Relaxed structures: VN

In VN, every N atom was replaced by H, B, O or Si. Each began in the structure of VN, and the atoms and the lattice relaxed within its symmetry.

VH (Fm-3m), unstable to distortion according to a learned potential, relaxed in LDA (VASP):
{"group": "Fm-3m", "cell": {"a": 3.872}, "sites": [["H", "4b", 0, 0, 0.5], ["V", "4a", 0, 0, 0]]}

VO (Fm-3m), held on the lattice of VN, spin-polarized, relaxed in LDA (VASP):
{"group": "Fm-3m", "cell": {"a": 4.047}, "sites": [["O", "4b", 0, 0, 0.5], ["V", "4a", 0, 0, 0]]}
